Computed properties of Al7P2As3Sb2 (Cm)

Al7P2As3Sb2 was derived from Ga7P2As3Sb2 (Cm; itself made from GaAs by substitution) by replacing Ga by Al.

Method
r2SCAN: meta-GGA DFT (VASP), gave the structure
HSE06: hybrid DFT (VASP), at the r2SCAN geometry
PBEsol: plane-wave DFT (VASP), relaxed for itself

Computing times, on virtual CPUs of a shared Intel Xeon server
Method | k-points | One run
r2SCAN (VASP) | 6×5×6 | 4 min on 4 CPUs
PBEsol (VASP) | 6×5×6 | 3.5 min on 2 CPUs
HSE06 (VASP) | 4×3×4 | 7.7 min on 16 CPUs
One run is the wall time to compute the 14-atom cell from scratch, at fixed geometry with those k-points, plus any analysis of its bands, orbitals and charges, which differs between methods.

Spin-orbit coupling is left out of the properties listed below, though the crystal holds Sb. The formation energy's elemental references include orthorhombic P.

Structure
The crystal is monoclinic (Cm). Its primitive cell in POSCAR format:
Al7P2As3Sb2
1.0
0 4.0718 0
-1.1373 0 5.6329
13.4288 -2.0359 5.6461
P Al As Sb
2 7 3 2
Direct
0.2185 0.5337 0.437
0.3523 0.3976 0.7047
0.0001 0.0085 0.0003
0.5726 0.3963 0.1453
0.1529 0.8543 0.3058
0.7151 0.3048 0.4301
0.2856 0.7174 0.5712
0.8498 0.1712 0.6996
0.4238 0.5438 0.8476
0.4985 0.249 0.997
0.6475 0.1038 0.295
0.7828 0.9695 0.5657
0.076 0.6744 0.1521
0.9243 0.8258 0.8486

Properties
Method | Band gap (eV) | Formation energy (eV/atom) | Volume per atom (Å³) | Harmonic-mean electron mass (m_e)
r2SCAN | 0.98 | −0.516 | 23.87 | 0.338
HSE06 | 1.30 | n/a | n/a | n/a
PBEsol | 0.58 | −0.346 | 23.82 | 0.334

In r2SCAN the gap is direct; the valence edge is mainly Sb p and As p.

Stability
At 0 K, the machine-learned potential PET-OMat-S finds no imaginary vibration in a supercell of 56 atoms.